Relaxed structures: InGa3N2As2

One point defect at a time was put into InGa3N2As2: N vacancy (next to 4 Ga); Ga vacancy (site 1 of 2). The perfect cell has 32 atoms. Its lattice was held, and the atoms relaxed.

A neutral N vacancy (next to 4 Ga) in InGa3N2As2 (Amm2), 32-atom cell, relaxed in LDA (VASP):
31
Lattice="-7.397 0 0 3.6985 -7.0733 0 0 0 10.4559" pbc="T T T"
As -3.707 -5.638 1.396
As 0.009 -5.637 1.394
As -3.689 -1.438 1.396
As -0.008 -1.439 1.394
Ga -1.848 -5.369 2.874
Ga 1.848 -5.361 2.902
Ga -5.548 -1.707 2.874
Ga -1.848 -1.715 2.902
N -5.548 -3.531 3.824
N -1.848 -3.546 3.824
N -5.547 -0.002 3.914
N -1.849 -0.002 3.939
Ga -3.698 -3.538 4.735
Ga 0 -3.538 4.739
In -7.385 -0.001 5.066
In -3.71 -0.002 5.066
As -3.598 -5.078 6.662
As -0.102 -5.079 6.663
As -3.798 -1.999 6.662
As 0.102 -1.997 6.663
Ga 1.849 -5.272 8.036
Ga -1.848 -1.805 8.036
Ga -1.85 -5.205 8.385
Ga -5.546 -1.871 8.385
N -1.849 -0.002 8.943
N 1.85 -3.669 9.186
N -1.85 -3.408 9.186
Ga -7.308 0 9.58
Ga -3.787 -0.003 9.58
In -3.698 -3.538 10.347
In 0 -3.538 10.345

A neutral Ga vacancy (site 1 of 2) in InGa3N2As2 (Amm2), 32-atom cell, relaxed in LDA (VASP):
{"group": "Cmm2", "cell": {"a": 7.397, "b": 14.147, "c": 10.456}, "sites": [["As", "4e", 0, 0.0885, 0.1316], ["As", "4e", 0, 0.1323, 0.6406], ["As", "4e", 0, 0.3607, 0.6317], ["As", "4e", 0, 0.3728, 0.1316], ["Ga", "2b", 0, 0.5, 0.9672], ["Ga", "4e", 0, 0.2483, 0.4615], ["Ga", "8f", 0.2431, 0.3798, 0.7811], ["Ga", "8f", 0.2491, 0.1226, 0.2735], ["In", "2a", 0, 0, 0.4742], ["In", "2b", 0, 0.5, 0.4805], ["In", "4e", 0, 0.2343, 0.9748], ["N", "4c", 0.25, 0.25, 0.3699], ["N", "4c", 0.25, 0.25, 0.8685], ["N", "4d", 0.214, 0.5, 0.8657], ["N", "4d", 0.2452, 0.5, 0.3695]]}
